Crystal record: VMo4 (Fmmm)

The starting structure is that of Mo (Im-3m), with 1/5 of the Mo replaced by V in one ordered arrangement.

How was it computed?
Structure relaxed by PBE in the program Quantum ESPRESSO. Relaxed separately: the machine-learned potential PET-OMAD-S.

Computing times, on virtual CPUs of a shared server
Method | k-points | One run
PBE (Quantum ESPRESSO) | 13×13×13 | 2.9 min on 8 CPUs
PET-OMAD-S | n/a | under 1 s on 1 CPU
One run is the wall time to compute the 5-atom cell from scratch, at fixed geometry with those k-points, plus any analysis of its bands, orbitals and charges, which differs between methods.

The density of states is a broadened average over interpolated bands, and can be 20% or more from the value at the Fermi level itself.

Where are the atoms?
The crystal is orthorhombic, Fmmm (No. 69), with a = 3.132 Å, b = 4.447 Å, c = 21.937 Å. Its sites are V 4a (0, 0, 0); Mo 8i (0, 0, 0.4034), 8i (0, 0, 0.1987).

What does the calculation predict?
Method | Formation energy (eV/atom) | Volume per atom (Å³) | Bulk modulus (GPa) | Density of states at E_F (states/eV per atom)
PBE | −0.062 | 15.27 | n/a | 0.55
PET-OMAD-S | −0.052 | 14.86 | 243 | n/a

It has no band gap in PBE, and the states at the Fermi level are mainly Mo d and V d.

What is known of its stability?
At 0 K, PET-OMAD-S finds no imaginary vibration in a supercell of 80 atoms.